Pb3ZnTe4 (Cmmm)

This crystal was modelled from Cd3ZnTe4 (Cmmm; itself made from CdTe by substitution) by replacing Cd by Pb.

We optimised the atoms and lattice with plane-wave r2SCAN in VASP, keeping the symmetry. For comparison we relaxed it with PBEsol (VASP) and the machine-learned potential PET-MAD-S 1.6.

Computing times, on virtual CPUs of a shared Intel Xeon server
Method | k-points | One run
r2SCAN (VASP) | 5×5×9 | not given
r2SCAN (GPAW) | 5×5×9 | 4.9 min on 8 CPUs
PBEsol (VASP) | 5×5×9 | not given
HSE06 (VASP) | 3×3×5 | not given
PET-MAD-S 1.6 | n/a | under 1 s on 1 CPU
One run is the wall time to compute the 8-atom cell from scratch, at fixed geometry with those k-points, plus any analysis of its bands, orbitals and charges, which differs between methods.

A machine-learned potential finds that this structure, once disturbed, distorts and gains at least 29 meV per atom.

The crystal is orthorhombic, Cmmm (No. 65), with a = 9.011 Å, b = 12.650 Å, c = 4.491 Å. Its sites are Zn 2c (0, 1/2, 1/2); Pb 4e (1/4, 1/4, 0), 2d (0, 0, 1/2); Te 4g (0.273, 0, 0), 4j (0, 0.2661, 1/2). Zn has 6 Te at 2.96 to 3.04 Å.

Formation energy (eV/atom): r2SCAN gives −0.389, PBEsol gives −0.271, PET-MAD-S 1.6 gives −0.409
Volume per atom (Å³): r2SCAN gives 32.00, PBEsol gives 30.68, PET-MAD-S 1.6 gives 32.16
Bulk modulus (GPa): PET-MAD-S 1.6 gives 41

It has no band gap in r2SCAN.

At 0 K, PET-MAD-S 1.6 finds it unstable, with imaginary vibration at the zone centre (down to 58i cm⁻¹).